Relaxed structures from a DFT study of interstitial Si in AlN (P63mc)

They can include metastable forms and reference structures, such as a clean host or a free molecule. Learned potentials proposed many of the starting structures, and made any amorphous part.

A periodic cell (Al32N32Si, charge -1, atomic moments summing to 0.5 μB), relaxed in r2SCAN:
65
Lattice="7.7677 2.6908 -4.9791 -1.5535 8.0724 -4.9791 7.7677 2.6908 4.9791" pbc="T T T"
N 4.698 9.872 -8.047
Al 3.122 8.974 -7.441
Al 6.164 8.975 -7.302
N 7.737 9.932 -7.144
N 7.761 6.301 -5.568
N 3.075 8.964 -5.553
N 4.601 6.301 -5.531
N 10.87 11.704 -5.534
N 6.111 8.938 -5.368
N 9.44 8.93 -5.382
Al 7.769 9.891 -5.158
Al 7.797 4.488 -5.001
Al 6.18 7.122 -4.966
Al 9.355 7.108 -4.966
Al 4.57 9.908 -4.968
Al 10.977 9.911 -4.965
Al 12.46 12.572 -4.995
Al 4.655 4.527 -4.943
Al 2.948 7.191 -4.864
Si 0.487 7.157 -3.866
N 7.814 4.493 -3.065
N 6.277 7.102 -3.117
N 9.352 7.123 -3.112
N 10.949 9.922 -3.107
N 4.573 9.966 -3.117
N 1.625 4.465 -3.009
N 4.701 4.488 -3.043
N 10.873 4.523 -2.989
N 12.426 7.224 -3.044
N 7.737 9.893 -3.038
N 13.993 9.938 -3.037
N 3.309 7.204 -2.913
Al 6.071 8.915 -2.769
Al 9.408 8.945 -2.725
Al 0.013 3.643 -2.469
Al 6.255 3.594 -2.493
Al 7.813 6.305 -2.481
Al 3.173 3.567 -2.431
Al 4.787 6.262 -2.408
Al 10.898 6.321 -2.449
Al 3.123 9 -2.435
Al 12.432 9.008 -2.445
Al 9.332 3.728 -2.274
Al 1.782 6.236 -2.303
Al 7.625 9.878 -0.972
N 1.503 1.04 -0.869
N 6.017 8.911 -0.899
N 9.364 8.931 -0.882
N 6.22 3.611 -0.605
N 7.776 6.348 -0.583
N 10.879 6.342 -0.558
N 13.98 6.31 -0.559
N 3.145 3.538 -0.543
N 4.737 6.264 -0.525
N 9.315 3.74 -0.369
Al 3.036 1.681 0.045
Al 4.666 4.484 0.043
Al 7.703 4.581 0.025
Al 10.928 4.575 0.036
Al 6.249 7.283 0.009
Al 9.312 7.273 0.015
N 10.959 4.526 1.888
N 7.683 4.577 1.875
Al 9.312 3.737 2.248
Al 6.199 3.638 2.517

A periodic cell (Al32N32Si, charge -1, atomic moments summing to 0.5 μB), relaxed in r2SCAN:
65
Lattice="7.7677 2.6908 -4.9791 -1.5535 8.0724 -4.9791 7.7677 2.6908 4.9791" pbc="T T T"
Al 6.252 8.83 -8.459
N 4.577 9.89 -8.352
Al 3.163 9.014 -7.475
Si 6.025 9.445 -6.387
N 4.687 6.333 -5.553
N 7.723 6.329 -5.577
N 9.275 9.02 -5.568
N 10.791 11.66 -5.608
N 3.045 9.024 -5.524
Al 12.336 12.626 -5.221
Al 4.667 4.517 -4.956
Al 7.741 4.512 -4.973
Al 3.119 7.215 -4.978
Al 9.281 7.216 -5.002
Al 10.852 9.912 -4.988
Al 6.21 7.16 -4.852
Al 4.489 10.021 -4.793
Al 7.859 9.967 -4.775
N 6.233 9.009 -4.673
N 0.115 7.187 -3.386
N 1.55 4.496 -3.07
N 4.681 4.453 -3.063
N 7.754 4.471 -3.092
N 3.097 7.183 -3.096
N 9.31 7.195 -3.114
N 10.901 9.91 -3.09
N 10.773 4.48 -3.046
N 12.347 7.226 -3.04
N 6.208 7.086 -2.909
N 4.528 9.948 -2.898
N 7.872 9.939 -2.87
Al 6.2 8.991 -2.68
Al 3.119 3.611 -2.469
Al 4.604 6.229 -2.501
Al 7.817 6.229 -2.504
Al 1.509 6.303 -2.53
Al 10.837 6.274 -2.469
Al 2.993 8.964 -2.483
Al 9.408 8.961 -2.484
Al 12.469 9.041 -2.507
Al 9.198 3.444 -2.437
Al 6.287 3.476 -2.411
N 4.543 6.285 -0.651
N 1.518 0.991 -0.626
N 3.061 3.618 -0.571
N 7.86 6.252 -0.65
N 10.893 6.312 -0.576
N 13.968 6.374 -0.633
N 9.414 8.946 -0.635
N 6.215 8.958 -0.567
N 9.348 3.635 -0.487
N 6.112 3.741 -0.454
Al 6.206 7.029 -0.303
Al 7.866 9.932 -0.262
Al 3.029 1.832 0.044
Al 7.761 4.51 0.034
Al 10.885 4.542 0.033
Al 9.341 7.188 0.005
Al 4.557 4.571 0.056
N 6.224 6.966 1.567
N 7.771 4.502 1.915
N 10.902 4.529 1.922
Al 6.169 3.698 2.489
Al 9.343 3.686 2.503
Al 7.731 6.314 2.455

A periodic cell (Al32N32Si, charge -2), relaxed in r2SCAN:
65
Lattice="7.7677 2.6908 -4.9791 -1.5535 8.0724 -4.9791 7.7677 2.6908 4.9791" pbc="T T T"
N 4.755 9.847 -7.991
Al 3.172 9.026 -7.437
Al 6.434 8.967 -7.339
Si 8.865 9.229 -6.38
N 4.774 6.186 -5.603
N 3.056 9.034 -5.589
N 7.791 6.254 -5.466
N 10.897 11.633 -5.461
N 6.031 8.948 -5.376
Al 3.25 7.211 -5.256
Al 4.703 4.443 -4.943
Al 7.786 4.447 -4.908
Al 6.219 7.153 -4.917
Al 4.537 9.877 -4.869
Al 12.46 12.537 -4.907
Al 9.315 7.102 -4.804
Al 10.925 9.888 -4.802
Al 7.541 9.979 -4.803
N 9.355 8.937 -4.647
Al 1.664 6.192 -3.466
N 1.634 4.284 -3.397
N -0.036 7.182 -3.449
N 3.303 7.175 -3.399
N 10.87 4.412 -3.06
N 12.433 7.157 -3.087
N 14.032 9.883 -3.058
N 4.694 4.449 -3.037
N 7.816 4.39 -3.012
N 6.233 7.123 -3.042
N 4.552 9.854 -2.989
N 9.338 7.025 -2.867
N 7.646 9.92 -2.881
N 11 9.902 -2.864
Al 9.329 8.948 -2.684
Al 3.103 3.585 -2.5
Al 7.737 6.17 -2.457
Al 10.948 6.176 -2.473
Al 4.644 6.259 -2.5
Al 6.106 8.925 -2.487
Al 12.541 8.933 -2.472
Al 9.42 3.378 -2.361
Al 6.259 3.544 -2.427
Al 0.098 3.729 -2.428
Al 3.01 8.78 -2.425
N 1.543 0.961 -0.636
N 3.069 3.592 -0.567
N 10.997 6.201 -0.624
N 4.625 6.285 -0.566
N 7.672 6.263 -0.609
N 6.142 8.921 -0.634
N 9.368 8.923 -0.58
N 6.181 3.589 -0.526
N 14.014 6.245 -0.53
N 9.229 3.732 -0.395
Al 9.347 7.006 -0.276
Al 7.703 9.889 -0.287
Al 3.07 1.768 0.03
Al 4.626 4.487 0.007
Al 6.205 7.196 0.031
Al 10.882 4.464 0.061
Al 7.679 4.558 0.11
N 10.915 4.469 1.936
N 7.706 4.555 1.99
Al 9.291 3.678 2.49
Al 6.205 3.572 2.558

A periodic cell (Al32N32Si), relaxed in r2SCAN:
65
Lattice="7.7677 2.6908 -4.9791 -1.5535 8.0724 -4.9791 7.7677 2.6908 4.9791" pbc="T T T"
N 4.72 9.881 -8.057
Al 3.138 8.997 -7.448
Al 6.219 8.996 -7.364
N 7.866 9.935 -7.27
N 7.772 6.295 -5.57
N 3.11 8.986 -5.576
N 4.615 6.308 -5.544
N 10.863 11.686 -5.533
N 6.162 8.959 -5.428
N 9.419 8.923 -5.338
Al 7.782 9.888 -5.101
Al 7.781 4.484 -4.999
Al 6.191 7.134 -4.99
Al 4.602 9.91 -4.991
Al 12.453 12.564 -4.997
Al 4.661 4.528 -4.947
Al 9.351 7.094 -4.931
Al 2.986 7.218 -4.919
Al 10.968 9.906 -4.939
Si 0.511 7.457 -3.974
N 4.689 4.483 -3.051
N 7.825 4.482 -3.059
N 6.245 7.096 -3.135
N 9.341 7.127 -3.077
N 12.435 7.232 -3.051
N 4.574 9.946 -3.13
N 10.941 9.927 -3.084
N 14.006 9.945 -3.063
N 1.59 4.548 -3.041
N 10.88 4.56 -2.966
N 3.214 7.176 -2.953
N 7.732 9.87 -3.001
Al 6.051 8.896 -2.761
Al 9.417 8.942 -2.682
Al 0.011 3.648 -2.475
Al 6.248 3.599 -2.493
Al 7.787 6.298 -2.483
Al 12.445 9.018 -2.454
Al 3.149 3.59 -2.441
Al 4.74 6.255 -2.435
Al 10.909 6.342 -2.435
Al 3.107 8.998 -2.441
Al 9.351 3.793 -2.217
Al 1.76 6.233 -2.22
Al 7.585 9.77 -0.975
N 5.987 8.859 -0.895
N 1.501 0.979 -0.8
N 9.361 8.909 -0.812
N 6.222 3.615 -0.602
N 7.768 6.327 -0.582
N 13.976 6.298 -0.567
N 3.125 3.532 -0.549
N 4.699 6.249 -0.547
N 10.888 6.324 -0.548
N 9.313 3.712 -0.359
Al 4.655 4.472 0.033
Al 7.701 4.564 0.045
Al 6.216 7.231 -0.008
Al 9.326 7.224 -0.007
Al 3.069 1.672 0.059
Al 10.931 4.56 0.055
N 10.937 4.532 1.907
N 7.707 4.57 1.899
Al 9.316 3.713 2.309
Al 6.2 3.629 2.512

A periodic cell (Al32N32Si, charge -2), relaxed in r2SCAN:
65
Lattice="7.7677 2.6908 -4.9791 -1.5535 8.0724 -4.9791 7.7677 2.6908 4.9791" pbc="T T T"
N 4.679 9.754 -8.264
N 7.741 9.877 -8.037
Al 6.178 8.945 -7.5
Al 3.169 9.002 -7.438
N 4.638 6.271 -5.559
N 6.173 8.803 -5.627
N 7.731 6.32 -5.546
N 3.087 8.872 -5.533
N 9.186 9.042 -5.499
N 10.815 11.663 -5.545
Al 7.838 4.503 -5.156
Al 12.442 12.48 -5.156
Al 0.01 7.163 -4.956
Al 3.073 7.12 -4.947
Al 6.194 7.107 -4.945
Al 9.202 7.246 -4.927
Al 10.749 9.927 -4.926
Al 7.467 10.035 -4.931
Al 4.662 9.598 -4.801
N 7.871 4.518 -3.284
N 4.631 4.498 -3.194
N 1.564 4.547 -3.057
N 10.894 4.498 -3.094
N 3.054 7.128 -3.056
N 13.975 9.836 -3.093
Al 6.289 3.54 -2.985
N 6.212 7.107 -3.042
N 9.303 7.184 -3.04
N 12.411 7.18 -2.995
N 7.743 9.875 -3.034
N 10.854 9.87 -3.038
N 4.601 9.627 -2.855
Al 3.119 3.624 -2.465
Al 9.32 3.624 -2.52
Al 4.63 6.243 -2.465
Al 7.767 6.202 -2.459
Al 10.859 6.267 -2.461
Al 9.299 8.976 -2.471
Al 12.426 8.981 -2.461
Al 0.018 3.697 -2.423
Al 1.504 6.303 -2.409
Al 3.016 8.892 -2.422
Al 6.244 8.889 -2.434
Si 6.109 3.641 -0.78
N 1.635 0.863 -0.579
N 2.935 3.645 -0.57
N 9.44 3.699 -0.647
N 7.838 6.337 -0.554
N 10.866 6.295 -0.58
N 14.02 6.252 -0.619
N 4.52 6.391 -0.57
N 6.279 8.908 -0.578
N 9.315 8.968 -0.583
Al 12.438 7.166 -0.105
Al 3.15 1.832 0.003
Al 10.918 4.53 0.035
Al 6.199 7.111 0.002
Al 9.348 7.226 0.032
Al 4.387 4.637 0.122
Al 7.995 4.61 0.177
N 7.219 3.002 0.49
N 10.929 4.514 1.938
N 7.94 4.648 2.123
Al 6.356 3.501 2.22
Al 9.401 3.594 2.544

A periodic cell (Al32N32Si, charge -4), relaxed in r2SCAN:
65
Lattice="7.7677 2.6908 -4.9791 -1.5535 8.0724 -4.9791 7.7677 2.6908 4.9791" pbc="T T T"
N 4.668 9.837 -8.08
Al 3.155 9.03 -7.418
Al 6.381 9.178 -7.308
Si 8.919 9.179 -6.076
N 4.769 6.157 -5.578
N 3 8.996 -5.566
N 7.793 6.234 -5.485
N 10.91 11.633 -5.486
N 5.849 8.85 -5.346
Al 3.22 7.167 -5.234
Al 7.218 10.168 -5.114
Al 7.774 4.432 -4.961
Al 12.462 12.552 -4.962
Al 4.724 4.432 -4.901
Al 6.223 7.134 -4.917
Al 4.452 9.866 -4.85
Al 9.352 6.977 -4.778
Al 11.046 9.913 -4.779
N 9.782 8.685 -4.616
N 0.058 7.126 -3.494
N 1.662 4.317 -3.359
N 3.292 7.142 -3.358
Al 1.65 6.207 -3.194
N 7.781 4.468 -3.1
N 12.399 7.176 -3.074
N 7.654 9.915 -3.103
N 4.741 4.421 -2.993
N 10.811 4.366 -3.033
N 6.239 7.121 -3.046
N 4.517 9.863 -2.979
N 14.038 9.956 -3.034
N 11.046 9.946 -2.85
N 9.323 6.962 -2.849
Al 9.368 8.926 -2.779
Al 6.135 8.947 -2.577
Al 3.137 3.559 -2.491
Al 4.686 6.241 -2.491
Al 6.41 3.457 -2.361
Al 0.097 3.782 -2.415
Al 10.929 6.144 -2.448
Al 7.725 6.181 -2.438
Al 2.976 8.766 -2.417
Al 12.557 8.965 -2.447
Al 9.209 3.314 -2.329
N 1.521 0.914 -0.697
N 9.388 8.914 -0.731
N 6.168 8.963 -0.698
N 3.092 3.497 -0.575
N 11.021 6.221 -0.599
N 14.003 6.25 -0.567
N 4.717 6.311 -0.575
N 7.678 6.332 -0.586
N 6.154 3.606 -0.462
N 9.228 3.939 -0.369
Al 9.372 7.057 -0.256
Al 7.773 9.846 -0.296
Al 4.574 4.518 0.02
Al 3.025 1.704 0.051
Al 10.902 4.473 0.062
Al 7.65 4.641 0.13
Al 6.236 7.266 0.051
N 10.919 4.465 1.934
N 7.685 4.587 2
Al 9.287 3.642 2.403
Al 6.179 3.592 2.535

A periodic cell (Al32N32Si, charge -3, atomic moments summing to 0.4 μB), relaxed in r2SCAN:
65
Lattice="7.7677 2.6908 -4.9791 -1.5535 8.0724 -4.9791 7.7677 2.6908 4.9791" pbc="T T T"
N 4.589 9.764 -8.142
Al 6.03 8.857 -7.317
N 6.84 10.431 -6.987
N 4.665 6.227 -5.588
N 7.785 6.321 -5.602
N 3.07 8.972 -5.58
N 10.874 11.673 -5.601
N 9.335 8.992 -5.454
N 6.046 8.815 -5.363
Al 7.648 9.966 -5.25
Al 7.823 4.521 -5.035
Al 3.115 7.172 -5.004
Al 9.343 7.182 -4.972
Al 10.907 9.892 -4.973
Al 12.453 12.54 -5.036
Al 4.737 4.472 -4.943
Al 6.195 7.077 -4.919
Al 4.594 9.873 -4.949
N 1.652 4.319 -3.152
N 7.848 4.642 -3.163
Si 0.236 7.069 -3.228
N 3.328 7.221 -3.152
N 7.731 9.919 -3.151
N 4.888 4.384 -3.081
N 10.914 4.596 -3.059
N 6.232 7.125 -3.062
N 9.344 7.196 -3.088
N 12.448 7.195 -3.098
N 13.93 9.821 -3.06
N 4.601 9.928 -3.091
N 10.896 9.883 -3.09
Al 6.157 8.957 -2.681
Al 9.314 9.005 -2.638
Al 6.529 3.437 -2.481
Al 0.025 3.661 -2.515
Al 7.783 6.346 -2.491
Al 10.917 6.351 -2.494
Al 12.413 8.943 -2.493
Al 3.084 8.958 -2.513
Al 10.85 11.658 -2.49
Al 3.246 3.651 -2.438
Al 4.703 6.173 -2.438
Al 9.352 3.846 -2.337
Al 2.024 6.039 -2.345
N 1.549 1.006 -0.805
N 6.144 8.966 -0.806
N 9.371 8.971 -0.749
N 6.257 3.594 -0.577
N 10.949 6.347 -0.61
N 14.034 6.281 -0.609
N 7.775 6.356 -0.602
N 3.14 3.565 -0.53
N 4.724 6.31 -0.53
N 9.399 3.857 -0.384
Al 7.725 9.922 -0.441
Al 3.061 1.76 0.017
Al 4.688 4.501 -0.012
Al 7.756 4.586 0.03
Al 9.356 7.217 -0.025
Al 6.249 7.279 0.017
Al 10.977 4.597 0.06
N 10.955 4.541 1.918
N 7.713 4.553 1.888
Al 9.331 3.69 2.299
Al 6.22 3.617 2.482

A periodic cell (Al32N32Si, charge -1, atomic moments summing to 0.4 μB), relaxed in r2SCAN:
65
Lattice="7.7677 2.6908 -4.9791 -1.5535 8.0724 -4.9791 7.7677 2.6908 4.9791" pbc="T T T"
N 4.705 9.721 -8.28
N 7.768 9.861 -8.01
Al 6.199 8.953 -7.475
Al 3.187 9.027 -7.435
N 4.64 6.303 -5.577
N 7.719 6.323 -5.556
N 6.221 8.878 -5.566
N 10.808 11.672 -5.556
N 3.148 8.962 -5.506
N 9.27 8.994 -5.515
Al 7.872 4.508 -5.179
Al 12.456 12.448 -5.179
Al 3.088 7.154 -4.951
Al 7.693 9.905 -4.965
Al 6.194 7.12 -4.943
Al 0.03 7.153 -4.926
Al 9.191 7.21 -4.908
Al 10.776 9.953 -4.908
Al 4.732 9.624 -4.737
N 7.912 4.512 -3.301
Al 6.298 3.535 -3.196
N 4.597 4.517 -3.234
N 1.564 4.517 -3.063
N 10.899 4.484 -3.067
N 3.079 7.143 -3.063
N 13.99 9.838 -3.067
N 7.765 9.863 -3.067
N 6.221 7.107 -3.043
N 9.281 7.179 -3.022
N 12.377 7.201 -3.014
N 10.847 9.892 -3.022
N 4.662 9.663 -2.814
Al 3.129 3.611 -2.458
Al 9.324 3.601 -2.496
Al 4.646 6.241 -2.459
Al 7.753 6.174 -2.456
Al 10.84 6.263 -2.47
Al 9.313 8.969 -2.453
Al 12.42 9.001 -2.469
Al 0.026 3.665 -2.427
Al 1.546 6.277 -2.435
Al 3.049 8.9 -2.427
Al 6.288 8.878 -2.423
Si 5.941 3.74 -1.025
N 1.658 0.834 -0.573
N 9.4 3.62 -0.587
N 10.839 6.277 -0.598
N 6.317 8.902 -0.573
N 9.328 8.96 -0.568
N 2.898 3.607 -0.549
N 7.79 6.24 -0.527
N 14.004 6.261 -0.521
N 4.535 6.44 -0.55
Al 12.386 7.194 -0.118
Al 3.135 1.819 0.031
Al 10.91 4.522 0.036
Al 6.202 7.131 0.031
Al 9.326 7.194 0.028
Al 4.304 4.685 0.098
Al 8.008 4.535 0.24
N 6.771 3.261 0.41
N 10.934 4.506 1.936
Al 6.292 3.538 2.247
N 7.941 4.577 2.164
Al 9.433 3.562 2.556

A periodic cell (Al32N32Si, charge +1, atomic moments summing to 0.5 μB), relaxed in r2SCAN:
65
Lattice="7.7677 2.6908 -4.9791 -1.5535 8.0724 -4.9791 7.7677 2.6908 4.9791" pbc="T T T"
N 4.717 9.88 -8.051
Al 3.139 8.994 -7.449
Al 6.176 8.97 -7.326
N 7.841 9.916 -7.289
N 4.651 6.29 -5.56
N 7.77 6.3 -5.564
N 3.1 8.978 -5.563
N 10.874 11.679 -5.55
N 6.16 8.962 -5.421
N 9.406 8.931 -5.331
Al 7.774 9.884 -5.06
Al 4.67 4.51 -4.961
Al 7.778 4.492 -5
Al 6.201 7.141 -4.973
Al 3.069 7.183 -4.983
Al 4.602 9.908 -4.97
Al 12.456 12.569 -4.992
Al 9.341 7.1 -4.925
Al 10.961 9.909 -4.932
Si 0.533 7.501 -3.911
N 1.581 4.526 -3.05
N 4.681 4.488 -3.065
N 7.806 4.488 -3.059
N 6.216 7.121 -3.111
N 9.332 7.12 -3.072
N 12.427 7.213 -3.065
N 4.577 9.921 -3.104
N 10.948 9.92 -3.077
N 14.007 9.943 -3.07
N 10.844 4.507 -3.015
N 3.131 7.159 -3.012
N 7.748 9.876 -2.985
Al 6.07 8.912 -2.695
Al 9.432 8.929 -2.681
Al 0.003 3.639 -2.473
Al 3.148 3.595 -2.461
Al 6.235 3.6 -2.492
Al 4.703 6.256 -2.459
Al 7.765 6.302 -2.478
Al 10.901 6.317 -2.456
Al 3.091 8.982 -2.457
Al 12.458 8.999 -2.471
Al 9.306 3.812 -2.193
Al 1.74 6.179 -2.199
Al 7.678 9.834 -0.99
N 1.52 1.002 -0.801
N 6.086 8.919 -0.805
N 9.381 8.919 -0.791
N 3.125 3.571 -0.568
N 6.216 3.61 -0.599
N 4.689 6.275 -0.57
N 7.769 6.322 -0.583
N 10.892 6.307 -0.569
N 13.984 6.294 -0.57
N 9.311 3.7 -0.348
Al 3.079 1.754 -0.004
Al 4.66 4.492 0.019
Al 6.221 7.23 -0.012
Al 9.332 7.209 -0.014
Al 7.691 4.564 0.052
Al 10.941 4.551 0.053
N 10.945 4.531 1.905
N 7.698 4.562 1.903
Al 9.316 3.731 2.292
Al 6.195 3.619 2.513

A periodic cell (Al78N78Si, charge +2), relaxed in r2SCAN:
157
Lattice="10.8748 2.6908 4.9791 6.2141 5.3816 -9.9581 -1.5535 8.0724 9.9581" pbc="T T T"
Si 6.219 5.368 -8.621
Al 7.941 6.366 -7.248
N 10.884 6.274 -5.555
N 4.637 6.284 -5.452
N 7.795 6.279 -5.442
Al 12.445 7.179 -4.985
Al 4.649 4.471 -4.903
Al 6.215 7.176 -4.902
Al 9.369 7.191 -4.904
N 12.462 7.18 -3.082
N 7.761 9.848 -3.082
N 10.861 9.866 -3.077
N 13.948 9.871 -3.088
N 4.663 4.479 -3.036
N 7.778 4.471 -3.027
N 6.218 7.161 -3.035
N 9.347 7.177 -3.033
N 15.66 7.236 -2.975
Al 3.108 3.581 -2.476
Al 6.214 3.571 -2.465
Al 4.654 6.273 -2.459
Al 7.782 6.275 -2.464
Al 10.899 6.273 -2.474
Al 13.985 6.272 -2.487
Al 6.212 8.956 -2.476
Al 9.316 8.973 -2.466
Al 12.393 8.971 -2.479
Al 15.361 9.059 -2.28
N 1.651 0.944 -0.742
N 4.661 11.534 -0.744
N 3.112 3.587 -0.581
N 6.21 3.573 -0.58
N 4.66 6.272 -0.57
N 7.777 6.277 -0.58
N 10.889 6.278 -0.584
N 14.003 6.292 -0.605
N 6.217 8.951 -0.581
N 9.311 8.975 -0.573
N 12.422 8.969 -0.581
N 13.967 11.638 -0.598
N 7.752 11.659 -0.602
N 10.861 11.654 -0.58
Al 6.163 12.575 -0.296
Al 3.134 1.8 -0.018
Al 1.55 4.459 -0.005
Al 4.665 4.481 0.003
Al 7.759 4.482 -0.026
Al 10.885 4.484 -0.021
Al 3.096 7.15 0
Al 6.219 7.16 0.004
Al 9.325 7.176 -0.001
Al 12.435 7.176 0.007
Al 4.657 9.821 -0.022
Al 7.753 9.865 0.003
Al 10.862 9.864 0.014
Al 12.418 12.545 0.001
Al 9.309 12.554 0
Al 13.935 9.878 0.073
N 3.138 1.798 1.903
N 1.544 4.437 1.897
N 4.659 4.48 1.9
N 7.734 4.495 1.856
N 10.877 4.49 1.88
N 3.097 7.145 1.898
N 6.21 7.163 1.902
N 9.311 7.179 1.899
N 12.434 7.17 1.901
N 4.659 9.82 1.896
N 7.74 9.882 1.908
N 10.86 9.864 1.913
N 13.961 9.854 1.945
N 12.418 12.542 1.9
N 15.533 12.497 1.852
N 9.289 12.557 1.908
N 0.002 1.639 2.003
N 6.092 12.616 2.02
Al 9.285 3.601 2.368
Al 3.125 3.598 2.499
Al 6.21 3.586 2.483
Al 1.548 6.248 2.482
Al 4.66 6.267 2.492
Al 7.762 6.271 2.482
Al 10.869 6.292 2.46
Al 3.098 8.923 2.487
Al 6.221 8.932 2.5
Al 9.308 8.968 2.494
Al 12.408 8.957 2.51
Al 13.973 11.648 2.498
Al 7.768 11.651 2.51
Al 10.864 11.654 2.496
Al 9.353 14.348 2.502
Al 12.42 14.333 2.461
Al 4.659 11.447 2.707
N 9.228 3.63 4.242
N 0.003 3.546 4.373
N 3.104 3.571 4.396
N 6.196 3.584 4.387
N 1.553 6.253 4.379
N 4.656 6.272 4.391
N 7.756 6.278 4.385
N 10.869 6.254 4.376
N 12.412 8.945 4.404
N 3.117 8.954 4.38
N 6.209 8.963 4.398
N 9.314 8.959 4.395
N 13.971 11.635 4.396
N 7.758 11.658 4.398
N 10.871 11.656 4.397
N 12.442 14.349 4.377
N 4.663 11.625 4.514
Al 10.876 4.42 4.689
Al 14.033 15.262 4.689
Al 7.738 4.491 4.949
Al 1.575 9.868 4.95
Al 1.551 4.466 4.979
Al 4.651 4.485 4.981
Al 3.101 7.158 4.973
Al 6.207 7.165 4.978
Al 9.314 7.157 4.966
Al 4.659 9.806 5.049
Al 7.765 9.852 4.991
Al 10.869 9.857 4.982
Al 9.325 12.552 4.994
Al 12.434 12.55 4.971
Al 6.233 12.536 5.061
N 1.594 9.883 6.829
N 9.324 7.131 6.874
N 0.009 7.161 6.852
N 3.105 7.17 6.872
N 6.201 7.171 6.876
N 4.666 9.844 6.918
N 7.774 9.85 6.889
N 10.877 9.854 6.883
N 9.332 12.553 6.891
N 12.452 12.569 6.876
Al 0.042 8.985 7.344
Al 1.566 6.26 7.44
Al 4.651 6.276 7.477
Al 7.739 6.288 7.467
Al 10.873 6.263 7.469
Al 9.328 8.946 7.46
Al 3.106 8.958 7.478
Al 6.219 8.955 7.484
Al 7.783 11.644 7.486
Al 10.887 11.652 7.461
N 9.327 8.942 9.361
N 3.116 8.961 9.376
N 6.222 8.954 9.375
N 7.777 11.648 9.38
N 10.89 11.655 9.362
Al 9.316 7.139 9.93
Al 7.773 9.847 9.937
Al 10.882 9.851 9.927
Al 4.67 9.855 9.954
N 7.764 9.85 11.839
N 4.666 9.862 11.856
Al 9.324 8.91 12.322

A periodic cell (Al78N78Si, charge +4), relaxed in r2SCAN:
157
Lattice="10.8748 2.6908 4.9791 6.2141 5.3816 -9.9581 -1.5535 8.0724 9.9581" pbc="T T T"
Al 7.797 6.138 -7.369
N 4.7 6.283 -5.586
N 10.854 6.299 -5.585
N 7.771 6.275 -5.542
Al 4.677 4.482 -4.962
Al 12.423 7.171 -4.961
Al 6.222 7.168 -4.926
Al 9.329 7.169 -4.922
N 4.656 4.483 -3.051
N 7.769 4.484 -3.054
N 6.223 7.171 -3.051
N 12.438 7.169 -3.061
N 15.552 7.182 -3.076
N 7.773 9.857 -3.054
N 10.897 9.852 -3.053
N 14.012 9.867 -3.078
N 9.329 7.168 -3.046
Al 3.114 3.587 -2.518
Al 6.222 3.578 -2.484
Al 4.667 6.283 -2.469
Al 7.775 6.274 -2.457
Al 10.886 6.277 -2.456
Al 13.983 6.27 -2.464
Al 15.513 8.944 -2.478
Al 6.218 8.966 -2.461
Al 9.333 8.964 -2.463
Al 12.442 8.956 -2.464
N 6.191 3.572 -0.581
N 4.642 6.264 -0.572
N 7.767 6.274 -0.565
N 6.214 8.97 -0.57
N 9.325 8.968 -0.572
N 12.454 8.962 -0.563
N 10.899 11.641 -0.593
N 4.664 11.674 -0.582
N 7.765 11.683 -0.58
N 14 11.659 -0.588
N 1.461 0.991 -0.537
N 3.013 3.529 -0.519
N 10.886 6.28 -0.548
N 13.992 6.274 -0.548
Al 3.281 1.669 -0.28
Al 4.674 4.488 0.029
Al 7.761 4.481 -0.004
Al 10.875 4.475 -0.02
Al 3.133 7.227 0.007
Al 6.216 7.175 0.011
Al 9.318 7.177 0.012
Al 12.437 7.178 0.02
Al 4.667 9.866 0.014
Al 7.771 9.861 0.01
Al 10.883 9.86 -0.005
Al 14.007 9.875 -0.001
Al 6.207 12.512 0.028
Al 9.359 12.501 0.004
Al 12.441 12.548 0.003
Al 1.646 2.734 0.98
N 0.095 1.839 1.724
N 3.033 1.835 1.82
N 1.557 4.393 1.814
N 4.692 4.494 1.914
N 7.771 4.482 1.904
N 10.872 4.472 1.904
N 3.109 7.156 1.901
N 6.223 7.176 1.906
N 9.331 7.168 1.928
N 4.661 9.855 1.912
N 7.777 9.861 1.906
N 10.863 9.89 1.89
N 14.012 9.881 1.89
N 6.216 12.522 1.908
N 9.307 12.574 1.893
N 12.43 12.557 1.902
N 15.548 12.557 1.915
N 12.427 7.193 1.977
Al 9.306 3.568 2.41
Al 10.866 6.258 2.422
Al 12.433 9.049 2.424
Al 6.241 3.58 2.499
Al 1.558 6.292 2.482
Al 4.684 6.298 2.501
Al 7.766 6.278 2.487
Al 3.108 8.963 2.504
Al 6.225 8.967 2.493
Al 9.331 8.973 2.486
Al 4.655 11.628 2.514
Al 7.789 11.633 2.507
Al 10.873 11.679 2.493
Al 13.988 11.674 2.496
Al 9.338 14.345 2.485
Al 12.425 14.341 2.49
Al 3.24 3.658 2.625
N 12.422 9.107 4.333
N 0.009 3.574 4.409
N 3.119 3.586 4.443
N 6.225 3.58 4.397
N 9.346 3.595 4.38
N 10.92 6.14 4.444
N 1.558 6.242 4.367
N 4.676 6.263 4.391
N 7.783 6.267 4.391
N 3.115 8.954 4.41
N 6.233 8.963 4.388
N 9.351 8.95 4.392
N 4.667 11.659 4.403
N 7.774 11.66 4.4
N 10.862 11.698 4.392
N 13.987 11.688 4.395
N 12.422 14.364 4.391
Al 12.411 7.385 4.718
Si 10.747 4.404 4.849
Al 1.559 4.482 5.029
Al 4.69 4.491 5.026
Al 7.73 4.501 4.995
Al 3.119 7.149 4.967
Al 6.217 7.179 4.981
Al 9.284 7.185 4.998
Al 1.572 9.854 4.991
Al 4.682 9.857 4.973
Al 7.777 9.862 4.983
Al 10.848 9.928 4.982
Al 6.221 12.529 5.02
Al 9.313 12.574 4.998
Al 12.426 12.567 4.99
Al 13.974 15.194 4.994
N 3.115 7.137 6.859
N 0.009 7.17 6.897
N 6.218 7.171 6.876
N 9.303 7.19 6.879
N 4.688 9.867 6.866
N 7.779 9.872 6.879
N 10.886 9.855 6.877
N 9.33 12.561 6.901
N 12.438 12.558 6.894
N 1.571 9.846 6.954
Al 3.18 8.918 7.395
Al -0.014 8.955 7.399
Al 1.565 6.268 7.478
Al 4.675 6.265 7.472
Al 7.747 6.284 7.485
Al 6.234 8.966 7.466
Al 9.315 8.995 7.481
Al 7.773 11.66 7.481
Al 10.886 11.663 7.483
Al 10.773 6.36 7.562
N 3.223 8.886 9.304
N 6.244 8.958 9.365
N 9.34 8.96 9.375
N 7.766 11.652 9.385
N 10.89 11.652 9.396
Al 9.314 7.18 9.991
Al 4.719 9.854 9.954
Al 7.783 9.853 9.956
Al 10.888 9.851 9.959
N 4.648 9.867 11.85
N 7.769 9.854 11.865
Al 9.324 8.959 12.452
